TiCo4Ni4 (I4/mmm)

TiCo4Ni4 was derived from TiNi8 (I4/mmm) by replacing 50% of the Ni by Co in an ordered pattern.

Method
The geometry is from PBEsol (VASP, 450 eV cutoff) under symmetry constraints. Values from the machine-learned potential SevenNet-0 follow a separate relaxation.

Computing times, on virtual CPUs of a shared Intel Xeon server
Method | k-points | One run
PBEsol (VASP) | 9×9×9 | not given
r2SCAN (VASP) | 9×9×9 | not given
SevenNet-0 | n/a | under 1 s on 1 CPU
PBEsol+DMFT (w2dynamics) | 10×10×10 | 8 min on 16 CPUs
One run is the wall time to compute the 9-atom cell from scratch, at fixed geometry with those k-points, plus any analysis of its bands, orbitals and charges, which differs between methods. DMFT's k-points and times are for primitive cells, which can have fewer atoms, and one run covers its bands and all the iterations of its loop.

The density of states is a broadened average over interpolated bands, and can be 20% or more from the value at the Fermi level itself. Bulk TiCo4Ni4 was computed with parallel spins. At its relaxed geometry under PBEsol, one antiparallel start ends about 75 meV per magnetic atom higher, and no other order was tried.

Structure
The crystal is tetragonal (I4/mmm). Its primitive cell in POSCAR format:
TiCo4Ni4
1.0
-3.7242 3.7242 1.7436
3.7242 -3.7242 1.7436
3.7242 3.7242 -1.7436
Ti Co Ni
1 4 4
Direct
0 0 0
0.3278 0.3278 0.6556
0.6722 0.6722 0.3444
0.3278 0.6722 0
0.6722 0.3278 0
0 0.3339 0.3339
0 0.6661 0.6661
0.3339 0 0.3339
0.6661 0 0.6661

Properties
Formation energy (eV/atom): PBEsol gives −0.132, SevenNet-0 gives −0.109
Spin moment per atom (μB): PBEsol gives 0.74
Volume per atom (Å³): PBEsol gives 10.75, SevenNet-0 gives 11.02
Bulk modulus (GPa): SevenNet-0 gives 149
Density of states within 0.4 eV of E_F (states/eV per atom): PBEsol gives 1.15

It has no band gap in PBEsol, and the states at the Fermi level are mainly Co d and Ni d. Dynamical mean-field theory (PBEsol+DMFT in w2dynamics; U = 7.3 eV and J = 0.88 eV on Co d; U = 8.5 eV and J = 0.93 eV on Ni d; U = 3.7 eV and J = 0.57 eV on Ti d) describes the paramagnet at 600 K. Such results depend on U and J. The paramagnet is a Fermi liquid. It has a mass enhancement of 2.1 and unscreened d moments of up to 0.7 μB.

Stability
At 0 K, SevenNet-0 finds no imaginary vibration in a supercell of 72 atoms. Its PBEsol energy of mixing from TiNi8 and TiCo8 in the I4/mmm structure is +19 meV/atom.